Li2HgSn (F-43m)

Li2HgSn was modelled from Na2HgSn (F-43m) by replacing Na by Li.

We optimised the atoms and lattice with plane-wave PBEsol in VASP, keeping the symmetry. For comparison we relaxed it with the machine-learned potential PET-OMAD-S.

Computing times, on virtual CPUs of a shared server
Method | k-points | One run
PBEsol (VASP) | 9×9×9 | 36 s on 1 CPU
PET-OMAD-S | n/a | under 1 s on 1 CPU
One run is the wall time to compute the 4-atom cell from scratch, at fixed geometry with those k-points, plus any analysis of its bands, orbitals and charges, which differs between methods.

A machine-learned potential finds that this structure, once disturbed, distorts and gains at least 29 meV per atom. The density of states is a broadened average over interpolated bands, and can be 20% or more from the value at the Fermi level itself. The orbitals' densities at the program's own Fermi level add up to more than the PBEsol density of states. Two such values in three are over 10% too low, and some by half. PBEsol: This metal's shear constants change too much with the k-mesh or smearing to give.

{"space_group": "F-43m (No. 216)", "abc_angstrom": [6.718, 6.718, 6.718], "angles": [90, 90, 90], "sites": [["Li", "4c", 0.25, 0.25, 0.25], ["Li", "4b", 0, 0, 0.5], ["Sn", "4a", 0, 0, 0], ["Hg", "4d", 0.25, 0.25, 0.75]]}

Property | Method and value
Formation energy (eV/atom) | PBEsol gives −0.393, PET-OMAD-S gives −0.388
Volume per atom (Å³) | PBEsol gives 18.95, PET-OMAD-S gives 18.95
Bulk modulus (GPa) | PBEsol gives 44
Density of states at E_F (states/eV per atom) | PBEsol gives 0.11
Highest phonon at Γ (cm⁻¹) | PBEsol gives 286, PET-OMAD-S gives 279

It has no band gap in PBEsol.

At 0 K, PBEsol finds no imaginary vibration at the zone centre, though PET-OMAD-S finds almost no stiffness against one strain.